Relaxed structures from a DFT study of Si on S's site in CdS (F-43m)

They can include metastable forms and reference structures, such as a clean host or a free molecule. Learned potentials proposed many of the starting structures, and made any amorphous part.

A periodic cell (Cd27S26Si, charge -2), relaxed in r2SCAN:
54
Lattice="-8.8163 0 8.8163 0 8.8163 8.8163 -8.8163 8.8163 0" pbc="T T T"
Cd -8.792 11.7 2.907
Cd -5.874 2.942 2.958
Cd -8.829 5.895 2.966
Cd -11.728 8.805 2.961
S -4.415 4.425 4.415
S -7.351 7.331 4.429
S -10.341 10.284 4.47
Cd -2.948 2.975 5.886
Cd -11.747 5.857 5.892
Cd -5.888 5.919 5.873
Cd -14.679 8.8 5.925
Cd -8.826 8.815 5.861
Cd -8.805 2.93 5.956
S -7.316 4.452 7.319
S -4.405 7.365 7.347
S -13.177 10.284 7.312
S -10.271 7.324 7.367
S -7.354 10.285 7.355
S -10.284 13.232 7.359
Cd -11.701 2.931 8.837
Cd -8.812 5.824 8.841
Cd -14.676 5.89 8.808
Cd -2.941 5.908 8.814
Cd -11.773 8.815 8.812
Cd -5.881 8.824 8.826
Cd -8.82 11.77 8.83
Cd -17.539 8.852 8.921
Cd -14.731 11.707 8.868
S -10.339 4.451 10.329
S -13.211 7.329 10.281
S -7.345 7.337 10.302
S -10.284 10.277 10.295
S -4.403 10.274 10.307
Si -16.191 10.359 10.272
S -7.341 13.222 10.302
S -13.177 13.26 10.274
S -10.314 16.121 10.302
Cd -14.805 8.897 11.644
Cd -11.779 5.923 11.759
Cd -8.814 8.82 11.777
Cd -11.799 11.754 11.764
Cd -14.698 14.642 11.761
S -10.302 7.362 13.242
S -13.228 10.257 13.227
S -10.273 13.18 13.242
S -13.227 16.134 13.234
S -7.335 10.274 13.251
S -16.193 13.256 13.27
Cd -14.7 11.753 14.647
Cd -8.826 5.902 14.7
Cd -11.763 8.88 14.7
S -16.161 16.118 16.148
S -10.291 10.247 16.175
S -13.221 13.18 16.175

A periodic cell (Cd27S26Si), relaxed in r2SCAN:
54
Lattice="-8.8163 0 8.8163 0 8.8163 8.8163 -8.8163 8.8163 0" pbc="T T T"
Cd -2.734 2.746 0.024
Cd -5.915 5.924 0.027
Cd -8.848 5.898 2.96
Cd -11.72 8.75 2.989
Cd -3.465 6.425 3.114
Cd -8.441 11.38 3.579
S -4.376 4.434 4.283
S -7.409 7.455 4.356
S -10.335 10.137 4.625
Cd -5.879 5.985 5.708
Cd -2.957 3.007 5.858
Cd -0.049 5.906 5.869
Cd -14.689 8.823 5.899
Cd -11.716 5.845 5.986
Cd -8.846 8.656 6.096
Cd -5.718 11.783 6.094
S -7.25 4.457 7.107
S -4.416 7.353 7.271
S -13.199 10.316 7.31
S -10.285 13.225 7.333
S -7.326 10.255 7.407
S -10.283 7.196 7.617
Cd -5.866 3.001 8.771
Cd -8.618 5.675 8.845
Cd -2.967 5.898 8.755
Cd -5.837 8.778 8.848
Cd -0.07 8.776 8.796
Cd -11.801 8.866 8.845
Cd -8.825 11.762 8.819
Si -16.685 10.792 9.852
S -9.468 3.589 10.176
S -7.299 7.272 10.319
S -13.591 7.709 10.292
S -4.335 10.233 10.315
S -10.298 10.299 10.304
S -7.366 13.234 10.295
S -13.186 13.253 10.256
S -10.336 16.101 10.271
Cd -8.791 8.818 11.69
Cd -15.255 9.383 11.688
Cd -5.873 11.737 11.677
Cd -11.792 11.78 11.771
Cd -14.621 14.656 11.803
S -10.305 7.319 13.121
S -7.299 10.245 13.165
S -13.341 10.327 13.18
S -10.304 13.222 13.241
S -13.181 16.113 13.319
S -16.018 13.267 13.444
Cd -11.847 8.836 14.547
Cd -8.783 11.729 14.626
S -10.311 10.183 15.941
S -16.187 16.147 16.135
S -13.078 13.214 16.428

A periodic cell (Cd27S26Si, atomic moments summing to 1 μB), relaxed in r2SCAN:
54
Lattice="-8.8163 0 8.8163 0 8.8163 8.8163 -8.8163 8.8163 0" pbc="T T T"
Cd -8.793 5.931 2.919
Cd -2.944 5.872 2.938
Cd -0.06 2.971 3.003
S -4.4 4.382 4.413
S -7.313 7.345 4.421
S -10.292 10.237 4.425
Cd -11.754 5.9 5.871
Cd -5.872 5.871 5.871
Cd -2.931 8.738 5.878
Cd -8.784 8.792 5.894
Cd -11.748 11.745 5.882
Cd -8.802 14.681 5.895
S -7.369 4.406 7.321
S -13.212 10.237 7.331
S -10.282 7.342 7.357
S -4.406 7.306 7.366
S -7.335 10.28 7.353
S -10.279 13.196 7.351
Cd -8.858 0.137 8.743
Cd -5.845 2.968 8.728
Cd -14.704 5.932 8.841
Cd -8.812 5.879 8.822
Cd -11.751 8.794 8.85
Cd -5.866 8.816 8.811
Cd -8.803 11.749 8.827
Cd -11.733 14.679 8.832
S -10.27 16.18 10.245
S -10.292 4.397 10.278
S -7.344 7.34 10.283
S -13.224 7.356 10.332
Si -16.15 10.248 10.299
S -10.282 10.281 10.29
S -4.404 10.286 10.278
S -13.224 13.2 10.282
S -7.343 13.231 10.286
Cd -5.886 5.864 11.741
Cd -2.941 8.797 11.722
Cd -5.882 11.757 11.746
Cd -8.821 8.814 11.753
Cd -14.648 8.931 11.832
Cd -11.744 11.759 11.769
S -10.262 7.306 13.218
S -7.353 10.283 13.216
S -16.147 13.209 13.24
S -10.281 13.269 13.194
S -13.231 16.153 13.203
S -13.141 10.306 13.31
Cd -5.901 8.794 14.67
Cd -14.665 11.763 14.72
Cd -8.846 11.773 14.651
S -10.36 10.318 16.079
S -13.236 13.273 16.176
S -16.187 16.172 16.163
Cd -11.776 11.773 17.605

A periodic cell (Cd27S26Si, charge +2), relaxed in r2SCAN:
54
Lattice="-8.8163 0 8.8163 0 8.8163 8.8163 -8.8163 8.8163 0" pbc="T T T"
Cd -2.888 2.954 0.073
Cd -5.828 5.868 0.141
Cd -5.795 2.943 2.917
Cd -8.755 5.969 2.955
Cd -11.7 8.837 3.036
Cd -8.191 11.208 3.048
Cd -3.278 6.241 3.329
S -10.196 10.312 4.424
S -4.369 4.343 4.508
S -7.3 7.383 4.464
Cd -11.769 5.922 5.918
Cd -5.827 5.898 5.902
Cd -3.007 8.721 5.864
Cd -8.777 14.505 5.912
Cd -14.614 8.83 5.965
Cd -8.807 8.827 5.951
Cd -11.712 11.665 6.002
Cd -5.794 11.768 6.055
S -7.826 4.589 7.059
S -4.372 7.306 7.439
S -10.391 7.441 7.401
S -7.318 10.265 7.434
S -10.274 13.162 7.442
S -13.316 10.327 7.512
Si -8.308 2.977 8.462
Cd -0.189 8.391 8.58
Cd -8.845 6.197 8.871
Cd -5.836 8.842 8.889
Cd -11.803 8.886 8.917
Cd -8.789 11.722 8.912
Cd -11.855 14.507 8.901
Cd -14.915 10.981 9.484
S -9.552 3.908 10.028
S -13.452 13.042 10.208
S -4.293 10.282 10.313
S -10.361 16.108 10.292
S -7.255 7.331 10.379
S -13.34 7.482 10.423
S -10.277 10.268 10.385
S -7.329 13.215 10.367
Cd -14.948 9.147 11.749
Cd -11.884 11.743 11.699
Cd -8.781 8.797 11.769
Cd -14.632 14.602 11.824
S -10.462 13.357 13.043
S -7.229 10.219 13.186
S -13.224 16.174 13.242
S -10.192 7.322 13.344
S -16.073 13.114 13.294
S -13.175 10.29 13.357
Cd -8.866 11.819 14.067
S -16.072 16.039 16.143
S -9.866 10.497 16.229
S -13.12 13.257 16.303

A periodic cell (Cd27S26Si, charge +4), relaxed in r2SCAN:
54
Lattice="-8.8163 0 8.8163 0 8.8163 8.8163 -8.8163 8.8163 0" pbc="T T T"
Cd -5.844 5.783 0.086
Cd -5.819 2.914 2.918
Cd -3.097 6.083 3.254
Cd -5.634 8.494 3.34
Cd -8.969 11.946 3.416
S -4.362 4.329 4.476
S -7.379 7.238 4.54
S -10.317 10.227 4.467
Cd -3.051 8.583 5.769
Cd -14.653 8.807 5.869
Cd -5.791 5.812 5.963
Cd -8.802 8.841 5.955
Cd -11.731 11.706 6.02
Cd -5.841 11.715 6.037
Cd -8.69 14.604 5.999
S -7.744 4.496 7.232
S -10.436 7.448 7.307
S -4.364 7.291 7.446
S -7.33 10.248 7.413
S -13.29 10.273 7.404
S -10.232 13.181 7.399
Cd -9.022 17.182 8.601
Si -8.393 2.979 8.723
Cd -8.845 6.311 8.768
Cd -3.001 11.761 8.84
Cd -5.842 8.843 8.868
Cd -11.78 8.891 8.87
Cd -8.788 11.723 8.886
Cd -11.749 14.55 8.883
Cd -14.725 11.505 9.002
S -9.761 4.101 10.024
S -13.203 7.322 10.337
S -7.283 7.357 10.336
S -10.277 10.253 10.33
S -4.328 10.278 10.294
S -13.328 13.123 10.259
S -7.321 13.182 10.345
S -10.328 16.107 10.341
Cd -8.777 8.833 11.74
Cd -11.796 11.717 11.683
Cd -14.651 14.681 11.75
Cd -8.79 14.665 11.745
Cd -11.779 17.615 11.785
S -10.439 13.285 13.1
S -7.267 10.236 13.189
S -13.24 16.153 13.214
S -10.133 7.301 13.316
S -13.174 10.284 13.317
S -16.016 13.202 13.31
Cd -8.832 11.821 14.201
Cd -11.795 14.714 14.681
S -13.159 13.227 16.207
S -16.021 16.112 16.206
S -9.806 10.55 16.396

A periodic cell (Cd27S26Si, charge -1, atomic moments summing to 0.5 μB), relaxed in r2SCAN:
54
Lattice="-8.8163 0 8.8163 0 8.8163 8.8163 -8.8163 8.8163 0" pbc="T T T"
Cd -5.87 5.877 0.005
Cd -11.701 8.83 2.937
Cd -5.936 8.813 2.93
Cd -8.835 5.88 2.961
Cd -2.947 5.866 2.952
S -4.403 4.374 4.425
S -10.233 10.341 4.365
S -7.357 7.293 4.453
Cd -8.815 8.835 5.84
Cd -11.755 5.876 5.895
Cd -5.868 5.87 5.881
Cd -0.028 5.862 5.889
Cd -14.704 8.829 5.936
Cd -2.941 8.815 5.883
Cd -11.759 11.694 5.883
S -7.394 4.459 7.321
S -10.315 7.404 7.338
S -7.345 10.277 7.349
S -4.407 7.326 7.356
S -13.28 10.341 7.408
S -10.301 13.186 7.351
Cd -11.72 2.913 8.807
Cd -8.85 5.933 8.797
Cd -17.577 8.805 8.845
Cd -11.815 8.835 8.839
Cd -5.873 8.815 8.817
Cd -8.816 11.748 8.826
Cd -11.756 14.68 8.818
Cd -6 3.075 8.923
S -10.307 4.448 10.262
S -13.209 7.304 10.304
S -7.344 7.347 10.297
Si -16.167 10.224 10.293
S -10.296 10.279 10.299
S -4.399 10.274 10.292
S -7.353 13.212 10.298
S -13.201 13.263 10.336
S -10.309 16.114 10.287
Cd -8.69 3.076 11.67
Cd -8.823 8.817 11.764
Cd -11.784 11.734 11.788
Cd -5.883 11.747 11.758
Cd -14.66 14.747 11.8
S -10.288 7.328 13.229
S -13.215 10.241 13.249
S -7.351 10.275 13.242
S -10.298 13.204 13.245
S -16.114 13.276 13.278
S -13.192 16.216 13.261
Cd -14.665 11.735 14.686
Cd -8.841 11.733 14.727
S -16.161 16.098 16.135
S -10.295 10.234 16.158
S -13.211 13.204 16.176

A periodic cell (Cd27S26Si, charge +1, atomic moments summing to 0.5 μB), relaxed in r2SCAN:
54
Lattice="-8.8163 0 8.8163 0 8.8163 8.8163 -8.8163 8.8163 0" pbc="T T T"
Cd -2.765 2.755 0.023
Cd -5.912 5.925 0.047
Cd -8.831 5.932 2.938
Cd -11.691 8.777 2.982
Cd -3.498 6.419 3.143
Cd -8.399 11.391 3.623
S -4.396 4.426 4.316
S -7.401 7.459 4.381
S -10.307 10.15 4.627
Cd -5.889 5.966 5.746
Cd -3.058 8.789 5.751
Cd -2.943 3.006 5.862
Cd -0.089 5.877 5.868
Cd -11.711 5.847 5.979
Cd -8.843 8.666 6.119
Cd -5.714 11.79 6.144
S -7.305 4.42 7.134
S -4.433 7.331 7.317
S -13.194 10.256 7.283
S -7.327 10.259 7.429
S -10.313 13.229 7.368
S -10.289 7.195 7.616
Cd -5.793 3.018 8.619
Cd -2.969 5.903 8.82
Cd -8.829 11.768 8.828
Cd -8.625 5.721 8.853
Cd -11.793 8.848 8.872
Cd -5.843 8.791 8.876
Si -16.726 10.774 9.871
S -9.432 3.551 10.188
S -10.265 16.188 10.225
S -7.308 7.272 10.339
S -13.599 7.716 10.306
S -4.328 10.247 10.329
S -10.31 10.305 10.306
S -13.253 13.198 10.257
S -7.371 13.244 10.296
Cd -8.816 8.82 11.695
Cd -15.19 9.362 11.737
Cd -5.88 11.752 11.676
Cd -11.791 11.774 11.78
Cd -14.64 14.659 11.818
S -10.322 7.312 13.128
S -7.304 10.243 13.151
S -13.332 10.345 13.222
S -10.305 13.259 13.203
S -13.142 16.103 13.274
S -16.002 13.272 13.476
Cd -5.859 8.791 14.637
Cd -8.809 11.73 14.554
S -10.343 10.224 15.915
S -16.147 16.112 16.081
S -13.064 13.242 16.439
Cd -8.881 8.759 17.396

A periodic cell (Cd27S26Si, charge +3, atomic moments summing to 0.5 μB), relaxed in r2SCAN:
54
Lattice="-8.8163 0 8.8163 0 8.8163 8.8163 -8.8163 8.8163 0" pbc="T T T"
Cd -5.816 5.78 0.08
Cd -5.834 2.921 2.925
Cd -8.749 5.899 2.938
Cd -3.148 6.107 3.236
Cd -8.901 11.848 3.377
S -7.281 7.384 4.382
S -4.383 4.341 4.479
S -10.355 10.245 4.501
Cd -5.803 5.938 5.847
Cd -3.092 8.602 5.753
Cd -11.772 5.904 5.872
Cd -14.625 8.832 5.935
Cd -8.754 8.825 5.885
Cd -5.809 11.697 5.999
Cd -8.746 14.591 5.979
Cd -11.818 11.698 6.071
S -7.622 4.474 7.278
S -10.364 7.442 7.291
S -4.381 7.294 7.44
S -7.324 10.25 7.396
S -10.263 13.167 7.406
S -13.363 10.315 7.524
Si -8.349 2.994 8.725
Cd -8.968 17.17 8.664
Cd -8.781 6.286 8.756
Cd -11.76 8.877 8.831
Cd -2.967 11.743 8.839
Cd -5.848 8.847 8.869
Cd -8.791 11.713 8.875
Cd -11.83 14.496 8.88
Cd -14.838 11.038 9.52
S -9.74 4.104 10.037
S -13.387 13.046 10.249
S -13.193 7.33 10.308
S -10.277 10.256 10.332
S -4.329 10.283 10.301
S -7.324 13.186 10.331
S -10.367 16.067 10.324
S -7.268 7.362 10.364
Cd -14.696 8.932 11.689
Cd -11.775 11.765 11.706
Cd -8.788 8.835 11.758
Cd -14.62 14.647 11.754
Cd -11.772 17.606 11.793
S -10.37 13.306 13.123
S -7.258 10.226 13.21
S -13.245 16.158 13.238
S -10.171 7.301 13.311
S -13.167 10.278 13.277
S -16.032 13.199 13.32
Cd -8.782 11.842 14.264
S -13.135 13.207 16.2
S -16.037 16.07 16.186
S -9.767 10.528 16.418

A periodic cell (Cd27S26Si, charge +4), relaxed in r2SCAN:
54
Lattice="-8.8163 0 8.8163 0 8.8163 8.8163 -8.8163 8.8163 0" pbc="T T T"
Cd -3.094 6.032 3.21
Cd -5.498 8.579 3.298
Cd -9.028 11.913 3.394
S -7.311 7.3 4.439
S -4.339 4.257 4.456
S -10.261 10.117 4.469
Cd -5.58 6.03 5.706
Cd -5.891 11.717 5.928
Cd -2.824 8.735 5.98
Cd -8.752 8.762 5.993
Cd -11.653 11.625 5.965
Cd -8.751 14.648 6.009
S -10.26 7.251 7.355
S -4.33 7.286 7.435
S -13.153 10.122 7.356
S -7.303 10.239 7.39
S -10.24 13.144 7.384
S -7.61 3.859 7.601
Cd -14.226 11.91 8.601
Si -8.94 2.478 8.691
Cd -8.813 5.891 8.814
Cd -5.909 8.746 8.847
Cd -3.441 11.798 8.789
Cd -11.622 8.766 8.858
Cd -8.761 11.712 8.862
Cd -11.616 14.644 8.876
Cd -5.963 14.721 8.865
Cd -17.422 8.824 9.03
S -10.036 3.863 10.014
S -7.352 7.229 10.274
S -13.178 7.302 10.298
S -10.236 10.24 10.319
S -4.438 10.177 10.328
S -13.178 13.224 10.341
S -7.301 13.179 10.318
S -10.211 16.216 10.267
Cd -8.776 8.752 11.714
Cd -11.691 11.719 11.737
Cd -5.879 11.695 11.745
Cd -8.75 14.717 11.664
Cd -14.673 14.706 11.771
Cd -11.749 17.569 11.755
S -10.329 13.37 13.087
S -7.298 10.182 13.189
S -13.229 16.15 13.217
S -10.188 7.287 13.288
S -16.105 13.225 13.263
S -13.088 10.305 13.351
Cd -8.833 11.8 14.197
Cd -11.766 14.717 14.672
Cd -14.69 17.572 14.694
S -10.443 10.756 16.002
S -13.357 13.371 16.104
S -16.182 16.224 16.233

A periodic cell (Cd27S26Si, charge +4), relaxed in r2SCAN:
54
Lattice="-8.8163 0 8.8163 0 8.8163 8.8163 -8.8163 8.8163 0" pbc="T T T"
Cd -3.007 5.786 2.86
Cd -0.288 3.091 3.071
Cd -5.684 8.47 3.128
S -4.424 4.364 4.391
S -7.407 7.329 4.412
S -10.269 10.229 4.405
Cd -2.994 2.866 5.82
Cd -5.951 5.787 5.81
Cd -11.735 5.902 5.898
Cd -8.824 8.809 5.913
Cd -0.16 5.956 5.953
Cd -2.855 8.606 5.963
Cd -5.888 11.797 6.173
S -7.425 4.382 7.338
S -4.503 7.284 7.31
S -10.286 7.352 7.346
S -10.319 13.141 7.318
S -13.23 10.229 7.357
S -7.37 10.246 7.366
Cd -5.738 3.094 8.523
Cd -0.323 8.508 8.499
Cd -2.867 5.952 8.667
Cd -8.841 5.907 8.787
Cd -11.721 8.809 8.803
Cd -5.889 8.829 8.833
Cd -8.801 11.741 8.829
Cd -2.996 11.718 8.831
Cd -5.911 14.647 8.843
S -10.291 4.384 10.204
S -13.22 7.328 10.221
S -7.394 7.355 10.237
S -10.268 10.245 10.257
S -4.423 10.257 10.278
S -7.353 13.188 10.28
S -10.333 16.103 10.306
S -13.412 13.063 10.513
Si -14.884 11.646 11.564
Cd -8.802 8.828 11.738
Cd -2.97 8.849 11.737
Cd -5.893 11.726 11.739
Cd -11.455 11.798 11.742
Cd -8.787 14.648 11.726
Cd -5.862 6.219 11.77
S -13.481 10.572 12.964
S -15.933 13.064 13.034
S -10.327 7.286 13.126
S -7.357 10.257 13.206
S -10.243 13.271 13.278
S -13.163 16.215 13.288
Cd -8.801 11.715 14.637
Cd -5.902 8.848 14.662
S -10.361 10.286 16.089
S -16.149 16.103 16.117
S -13.173 13.272 16.205

A periodic cell (Cd64S63Si, atomic moments summing to 1 μB), relaxed in r2SCAN:
128
Lattice="-11.755 0 11.755 0 11.755 11.755 -11.755 11.755 0" pbc="T T T"
Cd -5.899 5.902 0.002
Cd -8.82 5.889 2.934
Cd -2.952 5.88 2.94
Cd -5.877 8.811 2.947
Cd -11.737 8.87 2.918
Cd -0.062 2.972 3.007
S -4.404 4.393 4.409
S -7.338 7.331 4.416
S -10.247 10.277 4.424
S -13.239 13.187 4.425
Cd -11.755 5.903 5.85
Cd -5.875 5.864 5.879
Cd -14.688 8.825 5.867
Cd -8.804 8.803 5.886
Cd -2.934 8.794 5.876
Cd -11.726 11.731 5.884
Cd -5.83 11.718 5.925
Cd -14.7 14.684 5.884
Cd -8.796 14.696 5.903
Cd -11.756 17.635 5.892
S -7.347 4.393 7.348
S -10.291 7.344 7.347
S -4.407 7.33 7.348
S -16.165 13.206 7.345
S -13.225 16.149 7.345
S -13.224 10.284 7.351
S -7.341 10.267 7.364
S -10.285 13.223 7.354
Cd -8.814 5.885 8.796
Cd -17.642 8.825 8.821
Cd -11.756 8.816 8.818
Cd -5.878 8.794 8.822
Cd -0.007 8.811 8.815
Cd -2.984 11.72 8.77
Cd -14.693 11.751 8.823
Cd -8.811 11.756 8.818
Cd -17.628 14.684 8.81
Cd -11.752 14.694 8.823
Cd -14.694 17.621 8.817
Cd -8.82 17.656 8.836
S -10.307 4.42 10.248
S -13.228 7.344 10.287
S -7.353 7.328 10.291
S -16.167 10.286 10.291
S -10.284 10.283 10.286
S -4.418 10.269 10.284
S -19.091 13.188 10.267
S -13.224 13.22 10.287
S -7.345 13.228 10.285
S -16.167 16.149 10.284
S -10.287 16.166 10.289
S -13.23 19.09 10.28
Cd -8.787 2.969 11.66
Cd -5.877 11.758 11.749
Cd -11.759 5.878 11.754
Cd -14.696 8.818 11.756
Cd -8.816 8.815 11.752
Cd -2.933 8.817 11.75
Cd -20.587 8.871 11.777
Cd -17.639 11.733 11.787
Cd -11.755 11.755 11.756
Cd -14.691 14.693 11.758
Cd -8.817 14.699 11.755
Cd -17.626 17.629 11.755
Cd -11.752 17.644 11.758
S -13.238 4.405 13.22
S -16.163 7.345 13.226
S -10.288 7.337 13.222
S -13.226 10.283 13.226
S -7.348 10.284 13.219
Si -22.03 13.16 13.236
S -16.162 13.224 13.223
S -10.286 13.224 13.223
S -4.41 13.226 13.22
S -19.105 16.145 13.214
S -13.222 16.165 13.22
S -7.35 16.166 13.226
S -16.164 19.101 13.218
S -10.286 19.11 13.223
S -13.21 22.063 13.173
S -19.106 10.296 13.276
Cd -8.821 5.868 14.684
Cd -11.758 8.815 14.693
Cd -5.882 8.814 14.688
Cd -2.938 11.734 14.659
Cd -14.697 11.756 14.696
Cd -8.819 11.756 14.689
Cd -17.621 14.696 14.704
Cd -11.756 14.699 14.69
Cd -5.882 14.694 14.687
Cd -14.678 17.653 14.687
Cd -20.518 11.87 14.786
S -13.212 19.134 16.139
S -13.218 7.328 16.158
S -16.148 10.266 16.169
S -10.289 10.284 16.16
S -13.228 13.228 16.161
S -7.348 13.222 16.158
S -22.032 16.162 16.183
S -16.154 16.188 16.152
S -10.285 16.166 16.157
S -19.107 19.092 16.153
S -16.165 22.039 16.151
S -18.997 13.249 16.27
Cd -8.819 8.812 17.623
Cd -11.762 11.756 17.627
Cd -5.882 11.75 17.621
Cd -14.699 14.707 17.621
Cd -8.821 14.695 17.622
Cd -17.63 17.643 17.632
S -13.226 10.269 19.089
S -16.162 13.246 19.103
S -10.288 13.225 19.092
S -19.105 16.192 19.119
S -13.232 16.196 19.072
S -22.04 19.102 19.101
S -16.167 19.121 19.096
S -19.108 22.037 19.092
Cd -11.783 14.705 20.528
Cd -8.845 11.732 20.56
Cd -17.636 14.708 20.572
Cd -14.702 17.648 20.562
S -13.329 13.261 21.931
S -16.181 16.194 22.041
S -22.078 22.047 22.036
S -19.121 19.135 22.058
Cd -11.813 11.89 23.417
Cd -14.719 14.705 23.488

A periodic cell (Cd64S63Si, charge +2), relaxed in r2SCAN:
128
Lattice="-11.755 0 11.755 0 11.755 11.755 -11.755 11.755 0" pbc="T T T"
Cd -8.766 8.76 0.053
Cd -11.702 8.808 2.948
Cd -6.005 8.896 2.98
Cd -14.671 11.771 2.966
Cd -3.244 6.169 3.192
S -13.121 13.24 4.315
S -4.401 4.354 4.401
S -7.347 7.282 4.426
S -10.255 10.306 4.371
Cd -8.819 8.811 5.843
Cd -5.911 11.691 5.834
Cd -14.629 14.637 5.848
Cd -11.735 17.475 5.845
Cd -5.897 5.808 5.917
Cd -2.893 8.74 5.883
Cd -11.764 11.725 5.862
Cd -8.736 14.656 5.925
S -10.316 7.337 7.313
S -4.389 7.287 7.343
S -13.277 10.3 7.303
S -10.272 13.18 7.331
S -16.209 13.255 7.325
S -7.378 4.338 7.373
S -7.321 10.215 7.355
S -13.227 16.105 7.354
Cd -3.207 11.437 8.501
Cd -11.772 8.86 8.741
Cd -8.802 5.885 8.761
Cd -5.896 8.713 8.824
Cd -8.805 11.713 8.784
Cd -20.543 11.772 8.849
Cd -14.739 11.772 8.782
Cd -11.737 14.633 8.811
Cd -5.854 14.682 8.84
Cd -14.715 17.544 8.829
Cd -8.813 17.607 8.811
Cd -11.73 20.43 8.794
Cd -17.709 14.618 8.902
S -10.865 4.724 9.912
S -13.407 7.516 10.206
S -16.271 10.345 10.24
S -7.375 7.269 10.301
S -4.401 10.227 10.299
S -10.29 10.254 10.257
S -13.243 13.188 10.265
S -7.336 13.199 10.256
S -16.194 16.093 10.295
S -10.287 16.134 10.264
S -13.234 19.039 10.274
S -19.258 13.246 10.435
Si -11.248 3.184 11.413
Cd -11.853 23.17 11.603
Cd -11.871 6.371 11.744
Cd -8.776 8.854 11.726
Cd -11.765 11.732 11.721
Cd -5.854 11.784 11.728
Cd -8.821 14.666 11.722
Cd -5.893 17.609 11.729
Cd -14.663 3.009 11.789
Cd -14.825 8.956 11.754
Cd -17.703 11.748 11.78
Cd -14.704 14.635 11.757
Cd -17.723 17.476 11.77
Cd -11.752 17.577 11.752
Cd -14.721 20.445 11.762
Cd -20.809 14.06 12.371
S -12.567 4.086 12.933
S -16.249 7.399 13.203
S -13.234 10.27 13.213
S -7.307 10.306 13.187
S -16.189 13.184 13.227
S -10.296 13.202 13.19
S -4.32 13.235 13.172
S -19.25 15.989 13.167
S -13.246 16.131 13.207
S -7.348 16.139 13.193
S -16.248 19.026 13.18
S -10.292 19.063 13.215
S -13.261 21.986 13.223
S -10.213 7.384 13.253
S -19.227 10.36 13.288
Cd -20.833 11.995 14.541
Cd -8.81 11.753 14.645
Cd -5.867 14.676 14.627
Cd -14.717 17.616 14.648
Cd -11.746 8.844 14.679
Cd -5.894 8.796 14.664
Cd -14.725 11.72 14.678
Cd -22.83 14.065 14.709
Cd -17.704 14.642 14.672
Cd -11.764 14.672 14.654
Cd -20.565 17.524 14.691
Cd -8.818 17.602 14.68
S -13.156 7.29 16.147
S -10.266 10.277 16.13
S -13.238 13.193 16.125
S -7.313 13.21 16.098
S -22.002 16.032 16.148
S -10.307 16.141 16.142
S -16.252 16.174 16.071
S -19.142 19.086 16.11
S -13.264 19.129 16.083
S -16.183 22.05 16.112
S -16.13 10.218 16.186
S -19.117 13.149 16.161
Cd -14.809 14.658 17.45
Cd -11.754 11.733 17.547
Cd -8.773 14.688 17.534
Cd -11.768 17.696 17.525
Cd -8.831 8.791 17.611
Cd -5.883 11.748 17.618
Cd -17.672 17.636 17.586
Cd -14.72 20.577 17.581
S -13.424 16.253 18.86
S -10.225 13.161 18.998
S -22.042 19.02 19.038
S -16.214 19.127 19.043
S -13.145 10.231 19.086
S -16.171 13.225 19.066
S -19.052 16.155 19.126
S -19.149 22.058 19.071
Cd -11.825 14.755 19.946
Cd -14.75 17.674 20.504
Cd -17.68 20.581 20.525
S -16.094 16.159 22.044
S -19.097 19.089 22.025
S -21.984 21.935 21.99
S -12.694 13.532 22.19
